Relaxed structures: AlB5P5As

One point defect at a time was put into AlB5P5As: P vacancy (site 2 of 5); P vacancy (site 3 of 5). The perfect cell has 24 atoms. Its lattice was held, and the atoms relaxed.

AlB5P5As (Pm), relaxed in PBEsol (VASP):
{"group": "Pm", "cell": {"a": 5.823, "b": 3.288, "c": 8.256, "beta": 90.21}, "sites": [["Al", "1a", 0.6763, 0, 0.6524], ["As", "1b", 0.4683, 0.5, 0.7767], ["B", "1a", 0.0073, 0, 0.999], ["B", "1a", 0.3266, 0, 0.3345], ["B", "1b", 0.1568, 0.5, 0.6669], ["B", "1b", 0.4951, 0.5, 0.0251], ["B", "1b", 0.843, 0.5, 0.315], ["P", "1a", 0.0252, 0, 0.7591], ["P", "1a", 0.3261, 0, 0.0969], ["P", "1a", 0.6689, 0, 0.3785], ["P", "1b", 0.1659, 0.5, 0.4198], ["P", "1b", 0.8404, 0.5, 0.0762]]}

A neutral P vacancy (site 2 of 5) in AlB5P5As (Pm), 24-atom cell, relaxed in r2SCAN (VASP) (doubtful: the cell, or its vacuum, may be too small for this result):
23
Lattice="0 -6.6404 0 5.8355 -3.3202 0.0103 0.0146 3.3202 8.2586" pbc="T T T"
B 5.82 -6.613 0.109
B 5.82 -3.348 0.109
B 2.945 -4.98 0.281
P 1.066 -1.66 0.574
P 3.884 -6.704 0.743
P 0.929 -4.98 0.682
P 3.884 -3.257 0.743
B 1.719 -1.66 2.371
B 3.494 -7.338 2.544
B 3.494 -2.623 2.544
B 0.866 -4.98 2.622
P 1.824 -3.345 3.226
P 1.824 0.025 3.226
P 4.868 -1.66 3.571
Al 1.892 -3.245 5.446
Al 1.892 -0.075 5.446
B 4.927 -1.66 5.618
B 5.077 -4.98 5.863
As 3.17 -4.98 6.109
P 5.736 -6.665 6.397
P 5.736 -3.295 6.397
As 3.113 -1.66 6.499
B 2.989 -4.98 8.135

A neutral P vacancy (site 2 of 5) in AlB5P5As (Pm), 24-atom cell, relaxed in PBEsol (VASP) (doubtful: the cell, or its vacuum, may be too small for this result):
23
Lattice="0 -6.5768 0 5.8234 -3.2884 0.0109 0.0154 3.2884 8.256" pbc="T T T"
B 5.803 -6.541 0.126
B 5.803 -3.324 0.126
B 2.934 -4.933 0.289
P 1.078 -1.644 0.567
P 3.878 -6.641 0.748
P 0.921 -4.933 0.677
P 3.878 -3.224 0.748
B 1.749 -1.644 2.358
B 3.477 -7.27 2.548
B 3.477 -2.595 2.548
B 0.843 -4.933 2.615
P 1.807 -3.325 3.216
P 1.807 0.037 3.216
P 4.859 -1.644 3.58
Al 1.856 -3.216 5.432
Al 1.856 -0.073 5.432
B 4.924 -1.644 5.616
B 5.118 -4.933 5.806
As 3.207 -4.933 6.104
P 5.715 -6.61 6.427
P 5.715 -3.255 6.427
As 3.117 -1.644 6.507
B 2.994 -4.933 8.125

A neutral P vacancy (site 3 of 5) in AlB5P5As (Pm), 24-atom cell, relaxed in r2SCAN (VASP) (doubtful: the cell, or its vacuum, may be too small for this result):
23
Lattice="0 -6.6404 0 5.8355 -3.3202 0.0103 0.0146 3.3202 8.2586" pbc="T T T"
B 5.719 -3.268 0.026
P 0.799 -4.939 0.723
P 0.797 -1.611 0.667
P 3.89 -3.23 0.902
B 0.833 -1.665 2.612
B 0.843 -4.926 2.673
B 3.85 -3.282 2.856
P 1.874 0.02 2.934
P 1.857 -3.279 3.213
B 3.787 -6.636 3.255
P 4.794 -4.969 3.552
P 4.8 -1.627 3.59
Al 2.254 -0.285 5.175
Al 1.914 -3.302 5.489
B 4.974 -4.923 5.593
B 5.035 -1.675 5.618
P 0.151 -0.017 6.138
P 5.706 -6.599 6.326
As 3.076 -5.086 6.312
As 3.265 -1.893 6.685
B 0.731 0.027 7.987
B 2.492 1.023 8.194
B 2.481 -0.885 8.261

A neutral P vacancy (site 3 of 5) in AlB5P5As (Pm), 24-atom cell, relaxed in PBEsol (VASP) (doubtful: the cell, or its vacuum, may be too small for this result):
23
Lattice="0 -6.5768 0 5.8234 -3.2884 0.0109 0.0154 3.2884 8.256" pbc="T T T"
B 5.694 -3.214 0.015
P 0.79 -4.881 0.723
P 0.775 -1.571 0.652
P 3.883 -3.158 0.906
B 0.79 -1.638 2.598
B 0.809 -4.866 2.676
B 3.824 -3.24 2.858
P 1.826 0.033 2.895
P 1.831 -3.228 3.185
B 3.714 -6.575 3.326
P 4.758 -4.913 3.558
P 4.769 -1.609 3.601
Al 2.364 -0.424 5.169
Al 1.914 -3.216 5.468
B 4.969 -4.859 5.574
B 5.043 -1.659 5.604
P 0.212 -0.025 6.091
P 5.684 -6.523 6.318
As 3.061 -5.057 6.277
As 3.379 -2.032 6.869
B 0.768 0.037 7.95
B 2.473 1.033 8.181
B 2.464 -0.838 8.258
